Computed properties of Al3AsSe3 (R3m)

This crystal was modelled from Tl3AsS3 (R3m) by replacing S by Se, then replacing Tl by Al.

Method
Structure relaxed by r2SCAN in the program VASP. Relaxed separately: PBEsol (VASP) and the machine-learned potential PET-OMat-S.

Computing times, on virtual CPUs of a shared server
Method | k-points | One run
r2SCAN (VASP) | 7×7×7 | not given
r2SCAN (GPAW) | 7×7×7 | 61 s on 6 CPUs
PBEsol (VASP) | 7×7×7 | not given
rSCAN (GPAW) | 7×7×7 | 61 s on 6 CPUs
PET-OMat-S | n/a | under 1 s on 1 CPU
One run is the wall time to compute the 7-atom cell from scratch, at fixed geometry with those k-points, plus any analysis of its bands, orbitals and charges, which differs between methods.

The cell's proportions changed by 51% as it relaxed. A machine-learned potential finds that this structure, once disturbed, distorts and gains at least 183 meV per atom. The density of states is a broadened average over interpolated bands, and can be 20% or more from the value at the Fermi level itself.

Properties
Property | Method and value
Formation energy (eV/atom) | r2SCAN gives −0.032, PBEsol gives −0.057, PET-OMat-S gives −0.068
Volume per atom (Å³) | r2SCAN gives 23.39, PBEsol gives 22.19, PET-OMat-S gives 23.98
Density of states at E_F (states/eV per atom) | r2SCAN gives 0.51, PBEsol gives 0.49

It has no band gap in r2SCAN.

Stability
At 0 K, PET-OMat-S finds almost no stiffness against one strain.

Structure
{"space_group": "R3m (No. 160, hexagonal axes)", "abc_angstrom": [7.851, 7.851, 9.204], "angles": [90, 90, 120], "sites": [["Se", "9b", 0.1632, 0.3263, 0.23], ["As", "3a", 0, 0, 0.4035], ["Al", "9b", 0.427, 0.2135, 0.2938]]}